CoNi3 (R-3m)

The starting structure is that of Ni (Fm-3m), with 1/4 of the Ni replaced by Co in one ordered arrangement.

How was it computed?
PBEsol: plane-wave DFT (Quantum ESPRESSO), gave the structure
PET-OMat-S: machine-learned potential, relaxed for itself
r2SCAN: meta-GGA DFT (VASP), at the PBEsol geometry

Computing times, on virtual CPUs of a shared AMD EPYC server
Method | k-points | One run
PBEsol (Quantum ESPRESSO) | 16×16×16 | 6.2 min on 16 CPUs
r2SCAN (VASP) | 16×16×16 | not given
PET-OMat-S | n/a | under 1 s on 1 CPU
One run is the wall time to compute the 4-atom cell from scratch, at fixed geometry with those k-points, plus any analysis of its bands, orbitals and charges, which differs between methods.

Bulk CoNi3 was computed with parallel spins. At its relaxed geometry under PBEsol, one antiparallel start ends about 90 meV per magnetic atom higher, and no other order was tried.

Where are the atoms?
The crystal is trigonal (R-3m). Its primitive cell in JSON:
{"lattice_angstrom": [[1.2225, -2.1175, 0.0], [1.2225, 2.1175, 0.0], [-1.2225, 0.7058, 8.0215]], "species": ["Co", "Ni", "Ni", "Ni"], "fractional": [[0.0, 0.0, 0.0], [0.4988, 0.7494, 0.2483], [0.5012, 0.2506, 0.7517], [0.0, 0.5, 0.5]]}

What is known of its stability?
At 0 K, PET-OMat-S finds no imaginary vibration in a supercell of 64 atoms.

What does the calculation predict?
Formation energy (eV/atom): PBEsol gives −0.005, PET-OMat-S gives −0.003
Spin moment per atom (μB): PBEsol gives 0.87, r2SCAN gives 0.98
Volume per atom (Å³): PBEsol gives 10.38, PET-OMat-S gives 10.77
Bulk modulus (GPa): PET-OMat-S gives 198

It has no band gap in PBEsol, and the states at the Fermi level are mainly Ni d and Co d.

What has been measured?
The measured saturation moment per atom is 0.9625 μB (Wollan et al., 1962; on samples of about this composition whose sites are disordered; it includes the orbital moment), while PBEsol gives 0.87 μB.